Relaxed structures: TaN

One point defect at a time was put into TaN: N vacancy; Ta vacancy; O interstitial. The perfect cell has 36 atoms. Its lattice was held, and the atoms relaxed.

TaN (P-3m1), relaxed in r2SCAN (VASP):
{"group": "P-3m1", "cell": {"a": 2.907, "c": 5.901}, "sites": [["N", "2d", "1/3", "2/3", 0.2502], ["Ta", "1a", 0, 0, 0], ["Ta", "1b", 0, 0, 0.5]]}

A neutral N vacancy in TaN (P-3m1), 36-atom cell, relaxed in r2SCAN (VASP):
{"group": "R3m", "cell": {"a": 8.721, "c": 17.703}, "sites": [["N", "3a", 0, 0, 0.4722], ["N", "3a", 0, 0, 0.8051], ["N", "9b", 0.2215, 0.443, 0.6384], ["N", "9b", 0.2215, 0.4431, 0.9728], ["N", "9b", 0.2221, 0.4442, 0.3055], ["N", "18c", 0.0018, 0.331, 0.1389], ["Ta", "9b", 0.108, 0.554, 0.8904], ["Ta", "9b", 0.1085, 0.5543, 0.7208], ["Ta", "9b", 0.1099, 0.555, 0.3889], ["Ta", "9b", 0.1108, 0.2216, 0.3894], ["Ta", "9b", 0.1109, 0.2217, 0.5554], ["Ta", "9b", 0.111, 0.2219, 0.8885]]}

A neutral Ta vacancy in TaN (P-3m1), 36-atom cell, relaxed in r2SCAN (VASP):
{"group": "R-3m", "cell": {"a": 8.721, "c": 17.703}, "sites": [["N", "18h", 0.1028, 0.5514, 0.7502], ["N", "18h", 0.1109, 0.2218, 0.7515], ["N", "18h", 0.1111, 0.2222, 0.4163], ["Ta", "3b", 0, 0, 0.5], ["Ta", "6c", 0, 0, 0.1581], ["Ta", "6c", 0, 0, 0.331], ["Ta", "18f", 0, 0.3322, 0], ["Ta", "18g", 0, 0.3305, 0.5]]}

A neutral O interstitial in TaN (P-3m1), 36-atom cell, relaxed in r2SCAN (VASP):
{"group": "R3m", "cell": {"a": 8.721, "c": 17.703}, "sites": [["N", "3a", 0, 0, 0.139], ["N", "3a", 0, 0, 0.471], ["N", "3a", 0, 0, 0.8555], ["N", "9b", 0.2164, 0.1082, 0.3082], ["N", "9b", 0.2177, 0.4353, 0.3052], ["N", "9b", 0.2221, 0.111, 0.9713], ["N", "18c", 0.0005, 0.3307, 0.8064], ["O", "3a", 0, 0, 0.7393], ["Ta", "9b", 0.0844, 0.5422, 0.3847], ["Ta", "9b", 0.0939, 0.5469, 0.5594], ["Ta", "9b", 0.1085, 0.217, 0.5559], ["Ta", "9b", 0.109, 0.5545, 0.0564], ["Ta", "9b", 0.1104, 0.2208, 0.2233], ["Ta", "9b", 0.1108, 0.2215, 0.0564]]}

A neutral O interstitial in TaN (P-3m1), 36-atom cell, relaxed in PBEsol (VASP):
{"group": "R3m", "cell": {"a": 8.678, "c": 17.593}, "sites": [["N", "3a", 0, 0, 0.1389], ["N", "3a", 0, 0, 0.4722], ["N", "3a", 0, 0, 0.8526], ["N", "9b", 0.2162, 0.1081, 0.3082], ["N", "9b", 0.2179, 0.4358, 0.3052], ["N", "9b", 0.2205, 0.1102, 0.9715], ["N", "18c", 0.0007, 0.3319, 0.8064], ["O", "3a", 0, 0, 0.7387], ["Ta", "9b", 0.0844, 0.5422, 0.3851], ["Ta", "9b", 0.0951, 0.5476, 0.5592], ["Ta", "9b", 0.1093, 0.2186, 0.556], ["Ta", "9b", 0.1094, 0.5547, 0.0566], ["Ta", "9b", 0.1103, 0.2205, 0.2233], ["Ta", "9b", 0.111, 0.222, 0.0564]]}
